Relaxed structures: Zn4SeTe3

In Zn4SeTe3, one Zn atom in 16 was replaced by Al, In or Sb. All runs used one cell of 32 atoms, in which the atoms and the lattice relaxed.

Zn4SeTe3 (P-43m), relaxed in r2SCAN+D3(BJ):
{"group": "P-43m", "cell": {"a": 5.968}, "sites": [["Se", "1a", 0, 0, 0], ["Te", "3c", 0, 0.5, 0.5], ["Zn", "4e", 0.2406, 0.2406, 0.2406]]}

Al substituting for Zn in Zn4SeTe3 (P-43m), 1 in 16, relaxed in r2SCAN:
{"group": "R3m", "cell": {"a": 17.017, "c": 10.468}, "sites": [["Al", "3a", 0, 0, 0.7627], ["Se", "3a", 0, 0, 0.9994], ["Se", "9b", 0.0002, 0.5001, 0.9992], ["Te", "9b", 0.0832, 0.1664, 0.666], ["Te", "9b", 0.1668, 0.0834, 0.3328], ["Te", "18c", 0.0827, 0.4158, 0.6665], ["Zn", "9b", 0.0864, 0.1727, 0.4102], ["Zn", "9b", 0.1632, 0.0816, 0.0812], ["Zn", "9b", 0.1668, 0.3335, 0.093], ["Zn", "18c", 0.0867, 0.4117, 0.4152]]}

Al substituting for Zn in Zn4SeTe3 (P-43m), 1 in 16, relaxed in PBEsol:
{"group": "R3m", "cell": {"a": 16.9, "c": 10.387}, "sites": [["Al", "3a", 0, 0, 0.7623], ["Se", "3a", 0, 0, 0.0007], ["Se", "9b", 0.0004, 0.5002, 0.9993], ["Te", "9b", 0.0837, 0.1673, 0.6657], ["Te", "9b", 0.167, 0.0835, 0.3329], ["Te", "18c", 0.0827, 0.4159, 0.6666], ["Zn", "9b", 0.0863, 0.1725, 0.4101], ["Zn", "9b", 0.1632, 0.0816, 0.081], ["Zn", "9b", 0.1667, 0.3334, 0.0931], ["Zn", "18c", 0.0867, 0.4117, 0.4152]]}

Al substituting for Zn in Zn4SeTe3 (P-43m), 1 in 16, relaxed in r2SCAN+D3(BJ):
{"group": "R3m", "cell": {"a": 16.913, "c": 10.405}, "sites": [["Al", "3a", 0, 0, 0.7629], ["Se", "3a", 0, 0, 0], ["Se", "9b", 0.0001, 0.5001, 0.9991], ["Te", "9b", 0.0833, 0.1665, 0.6658], ["Te", "9b", 0.1668, 0.0834, 0.3329], ["Te", "18c", 0.0828, 0.4159, 0.6665], ["Zn", "9b", 0.0864, 0.1729, 0.4102], ["Zn", "9b", 0.1631, 0.0815, 0.0814], ["Zn", "9b", 0.1667, 0.3335, 0.0931], ["Zn", "18c", 0.0868, 0.4118, 0.4151]]}

In substituting for Zn in Zn4SeTe3 (P-43m), 1 in 16, relaxed in r2SCAN:
{"group": "R3m", "cell": {"a": 17.057, "c": 10.554}, "sites": [["In", "3a", 0, 0, 0.7713], ["Se", "3a", 0, 0, 0.0325], ["Se", "9b", 0.1675, 0.3349, 0.3303], ["Te", "9b", 0.0885, 0.1769, 0.6565], ["Te", "9b", 0.1681, 0.0841, 0.3363], ["Te", "18c", 0.0009, 0.2496, 0.9979], ["Zn", "9b", 0.0005, 0.5003, 0.7598], ["Zn", "9b", 0.0875, 0.175, 0.4067], ["Zn", "9b", 0.1647, 0.0824, 0.0878], ["Zn", "18c", 0.0844, 0.4113, 0.4128]]}

In substituting for Zn in Zn4SeTe3 (P-43m), 1 in 16, relaxed in PBEsol:
{"group": "R3m", "cell": {"a": 16.934, "c": 10.47}, "sites": [["In", "3a", 0, 0, 0.7685], ["Se", "3a", 0, 0, 0.0287], ["Se", "9b", 0.1673, 0.3347, 0.3306], ["Te", "9b", 0.0887, 0.1774, 0.6571], ["Te", "9b", 0.168, 0.084, 0.3359], ["Te", "18c", 0.0008, 0.2498, 0.9983], ["Zn", "9b", 0.0005, 0.5002, 0.76], ["Zn", "9b", 0.0873, 0.1746, 0.4068], ["Zn", "9b", 0.1646, 0.0823, 0.0869], ["Zn", "18c", 0.0845, 0.4109, 0.4136]]}

In substituting for Zn in Zn4SeTe3 (P-43m), 1 in 16, relaxed in r2SCAN+D3(BJ):
{"group": "R3m", "cell": {"a": 16.951, "c": 10.493}, "sites": [["In", "3a", 0, 0, 0.7726], ["Se", "3a", 0, 0, 0.0337], ["Se", "9b", 0.1674, 0.3349, 0.3303], ["Te", "9b", 0.0883, 0.1766, 0.6564], ["Te", "9b", 0.1683, 0.0841, 0.3362], ["Te", "18c", 0.0009, 0.2497, 0.9977], ["Zn", "9b", 0.0007, 0.5003, 0.7601], ["Zn", "9b", 0.0874, 0.1749, 0.4065], ["Zn", "9b", 0.165, 0.0825, 0.0877], ["Zn", "18c", 0.0845, 0.4114, 0.4127]]}

Sb substituting for Zn in Zn4SeTe3 (P-43m), 1 in 16, spin-polarized, relaxed in r2SCAN:
{"group": "R3m", "cell": {"a": 16.991, "c": 10.648}, "sites": [["Sb", "3a", 0, 0, 0.3075], ["Se", "3a", 0, 0, 0.5671], ["Se", "9b", 0.1674, 0.3348, 0.8283], ["Te", "9b", 0.0865, 0.1729, 0.151], ["Te", "9b", 0.1707, 0.0853, 0.8366], ["Te", "18c", 0.0007, 0.2493, 0.4937], ["Zn", "9b", 0.0024, 0.5012, 0.2604], ["Zn", "9b", 0.0875, 0.175, 0.9039], ["Zn", "9b", 0.169, 0.0845, 0.5904], ["Zn", "18c", 0.0852, 0.4136, 0.9085]]}

Sb substituting for Zn in Zn4SeTe3 (P-43m), 1 in 16, spin-polarized, relaxed in PBEsol:
{"group": "R3m", "cell": {"a": 16.863, "c": 10.564}, "sites": [["Sb", "3a", 0, 0, 0.8059], ["Se", "3a", 0, 0, 0.069], ["Se", "9b", 0.1673, 0.3345, 0.3289], ["Te", "9b", 0.0861, 0.1722, 0.6516], ["Te", "9b", 0.1708, 0.0854, 0.336], ["Te", "18c", 0.0007, 0.2496, 0.9936], ["Zn", "9b", 0.0026, 0.5013, 0.761], ["Zn", "9b", 0.0872, 0.1744, 0.4034], ["Zn", "9b", 0.1691, 0.0845, 0.089], ["Zn", "18c", 0.0854, 0.4134, 0.409]]}

Sb substituting for Zn in Zn4SeTe3 (P-43m), 1 in 16, spin-polarized, relaxed in r2SCAN+D3(BJ):
{"group": "R3m", "cell": {"a": 16.875, "c": 10.589}, "sites": [["Sb", "3a", 0, 0, 0.3101], ["Se", "3a", 0, 0, 0.5705], ["Se", "9b", 0.1673, 0.3347, 0.8286], ["Te", "9b", 0.0859, 0.1718, 0.1508], ["Te", "9b", 0.1711, 0.0856, 0.8365], ["Te", "18c", 0.0007, 0.2494, 0.4931], ["Zn", "9b", 0.0028, 0.5014, 0.2611], ["Zn", "9b", 0.0873, 0.1747, 0.9035], ["Zn", "9b", 0.1694, 0.0847, 0.59], ["Zn", "18c", 0.0854, 0.4139, 0.9082]]}
